Relaxed structures: La3ZnIn2

In La3ZnIn2, every In atom was replaced by Ga, Cd or Sn. Each began in the structure of La3ZnIn2, and the atoms and the lattice relaxed within its symmetry.

La3ZnIn2 (P4/mmm), relaxed in PBEsol (our DFT code):
{"group": "P4/mmm", "cell": {"a": 3.754, "c": 11.902}, "sites": [["In", "2h", 0.5, 0.5, 0.1775], ["La", "1a", 0, 0, 0], ["La", "2g", 0, 0, 0.3519], ["Zn", "1d", 0.5, 0.5, 0.5]]}

La3ZnIn2 (P4/mmm), relaxed in optB88-vdW (VASP):
{"group": "P4/mmm", "cell": {"a": 3.814, "c": 12.044}, "sites": [["In", "2h", 0.5, 0.5, 0.177], ["La", "1a", 0, 0, 0], ["La", "2g", 0, 0, 0.3504], ["Zn", "1d", 0.5, 0.5, 0.5]]}

La3ZnIn2 (P4/mmm), relaxed in SCAN+rVV10 (VASP):
{"group": "P4/mmm", "cell": {"a": 3.823, "c": 11.873}, "sites": [["In", "2h", 0.5, 0.5, 0.1782], ["La", "1a", 0, 0, 0], ["La", "2g", 0, 0, 0.3518], ["Zn", "1d", 0.5, 0.5, 0.5]]}

La3ZnIn2 (P4/mmm), relaxed in MS-B86bl (VASP):
{"group": "P4/mmm", "cell": {"a": 3.831, "c": 11.93}, "sites": [["In", "2h", 0.5, 0.5, 0.1771], ["La", "1a", 0, 0, 0], ["La", "2g", 0, 0, 0.351], ["Zn", "1d", 0.5, 0.5, 0.5]]}

La3ZnIn2 (P4/mmm), relaxed in HSE06 (our DFT code):
{"group": "P4/mmm", "cell": {"a": 3.848, "c": 12.018}, "sites": [["In", "2h", 0.5, 0.5, 0.1772], ["La", "1a", 0, 0, 0], ["La", "2g", 0, 0, 0.3501], ["Zn", "1d", 0.5, 0.5, 0.5]]}

La3ZnIn2 (P4/mmm), relaxed in LDA (CP2K):
{"group": "P4/mmm", "cell": {"a": 3.721, "c": 11.915}, "sites": [["In", "2h", 0.5, 0.5, 0.177], ["La", "1a", 0, 0, 0], ["La", "2g", 0, 0, 0.3503], ["Zn", "1d", 0.5, 0.5, 0.5]]}

La3ZnGa2 (P4/mmm), relaxed in r2SCAN (our DFT code):
{"group": "P4/mmm", "cell": {"a": 3.734, "c": 11.522}, "sites": [["Ga", "2h", 0.5, 0.5, 0.1721], ["La", "1a", 0, 0, 0], ["La", "2g", 0, 0, 0.3334], ["Zn", "1d", 0.5, 0.5, 0.5]]}

La3ZnGa2 (P4/mmm), relaxed in HSE06 (our DFT code):
{"group": "P4/mmm", "cell": {"a": 3.738, "c": 11.584}, "sites": [["Ga", "2h", 0.5, 0.5, 0.1715], ["La", "1a", 0, 0, 0], ["La", "2g", 0, 0, 0.3317], ["Zn", "1d", 0.5, 0.5, 0.5]]}

La3ZnGa2 (P4/mmm), relaxed in LDA (CP2K):
{"group": "P4/mmm", "cell": {"a": 3.65, "c": 11.3}, "sites": [["Ga", "2h", 0.5, 0.5, 0.1716], ["La", "1a", 0, 0, 0], ["La", "2g", 0, 0, 0.335], ["Zn", "1d", 0.5, 0.5, 0.5]]}

La3ZnCd2 (P4/mmm), relaxed in r2SCAN (our DFT code):
{"group": "P4/mmm", "cell": {"a": 3.852, "c": 11.707}, "sites": [["Cd", "2h", 0.5, 0.5, 0.174], ["La", "1a", 0, 0, 0], ["La", "2g", 0, 0, 0.3518], ["Zn", "1d", 0.5, 0.5, 0.5]]}

La3ZnCd2 (P4/mmm), relaxed in HSE06 (our DFT code):
{"group": "P4/mmm", "cell": {"a": 3.867, "c": 11.792}, "sites": [["Cd", "2h", 0.5, 0.5, 0.1744], ["La", "1a", 0, 0, 0], ["La", "2g", 0, 0, 0.3506], ["Zn", "1d", 0.5, 0.5, 0.5]]}

La3ZnCd2 (P4/mmm), relaxed in LDA (CP2K):
{"group": "P4/mmm", "cell": {"a": 3.761, "c": 11.484}, "sites": [["Cd", "2h", 0.5, 0.5, 0.174], ["La", "1a", 0, 0, 0], ["La", "2g", 0, 0, 0.3489], ["Zn", "1d", 0.5, 0.5, 0.5]]}

La3ZnSn2 (P4/mmm), relaxed in LDA (CP2K):
{"group": "P4/mmm", "cell": {"a": 3.595, "c": 12.707}, "sites": [["La", "1a", 0, 0, 0], ["La", "2g", 0, 0, 0.3473], ["Sn", "2h", 0.5, 0.5, 0.1746], ["Zn", "1d", 0.5, 0.5, 0.5]]}

La3ZnCd2 (P4/mmm), held on the lattice of La3ZnIn2, relaxed in PBEsol (our DFT code):
{"group": "P4/mmm", "cell": {"a": 3.754, "c": 11.902}, "sites": [["Cd", "2h", 0.5, 0.5, 0.175], ["La", "1a", 0, 0, 0], ["La", "2g", 0, 0, 0.3515], ["Zn", "1d", 0.5, 0.5, 0.5]]}

La3ZnCd2 (P4/mmm), held on the lattice of La3ZnIn2, relaxed in r2SCAN (our DFT code):
{"group": "P4/mmm", "cell": {"a": 3.834, "c": 12.023}, "sites": [["Cd", "2h", 0.5, 0.5, 0.1744], ["La", "1a", 0, 0, 0], ["La", "2g", 0, 0, 0.3518], ["Zn", "1d", 0.5, 0.5, 0.5]]}

La3ZnCd2 (P4/mmm), held on the lattice of La3ZnIn2, relaxed in HSE06 (our DFT code):
{"group": "P4/mmm", "cell": {"a": 3.847, "c": 12.026}, "sites": [["Cd", "2h", 0.5, 0.5, 0.1748], ["La", "1a", 0, 0, 0], ["La", "2g", 0, 0, 0.351], ["Zn", "1d", 0.5, 0.5, 0.5]]}

La3ZnCd2 (P4/mmm), held on the lattice of La3ZnIn2, relaxed in LDA (CP2K):
{"group": "P4/mmm", "cell": {"a": 3.721, "c": 11.916}, "sites": [["Cd", "2h", 0.5, 0.5, 0.1742], ["La", "1a", 0, 0, 0], ["La", "2g", 0, 0, 0.3494], ["Zn", "1d", 0.5, 0.5, 0.5]]}
